Crystal record: Na4Au3 (Cmmm)

The starting structure is that of Na (Im-3m), with 3/7 of the Na replaced by Au in one ordered arrangement.

Method
PBEsol: plane-wave DFT (Quantum ESPRESSO), gave the structure
MACE-MPA-0: machine-learned potential, relaxed for itself

Computing times, on virtual CPUs of a shared server
Method | k-points | One run
PBEsol (Quantum ESPRESSO) | 14×8×8 | 2.3 min on 8 CPUs
MACE-MPA-0 | n/a | under 1 s on 1 CPU
One run is the wall time to compute the 7-atom cell from scratch, at fixed geometry with those k-points, plus any analysis of its bands, orbitals and charges, which differs between methods.

The density of states is a broadened average over interpolated bands, and can be 20% or more from the value at the Fermi level itself. The k-mesh alone can make changes of about 3% in the density of states, so its trend here is hardly resolved.

Properties
Property | Method and value
Formation energy (eV/atom) | PBEsol gives −0.174, MACE-MPA-0 gives −0.262
Volume per atom (Å³) | PBEsol gives 20.10, MACE-MPA-0 gives 22.21
Bulk modulus (GPa) | MACE-MPA-0 gives 23
Density of states at E_F (states/eV per atom) | PBEsol gives 0.26

It has no band gap in PBEsol.

Stability
At 0 K, MACE-MPA-0 finds a vibration that is very soft or unstable.

Structure
The crystal is orthorhombic (Cmmm). Its primitive cell in fractional coordinates:
a, b, c = 2.837, 4.957, 10.307 Å; α, β, γ = 103.91°, 90°, 90°
Na 0.5 0.4276 0.8552
Na 0.5 0.5724 0.1448
Na 0.5 0.1585 0.3171
Na 0.5 0.8415 0.6829
Au 0 0 0
Au 0 0.7083 0.4166
Au 0 0.2917 0.5834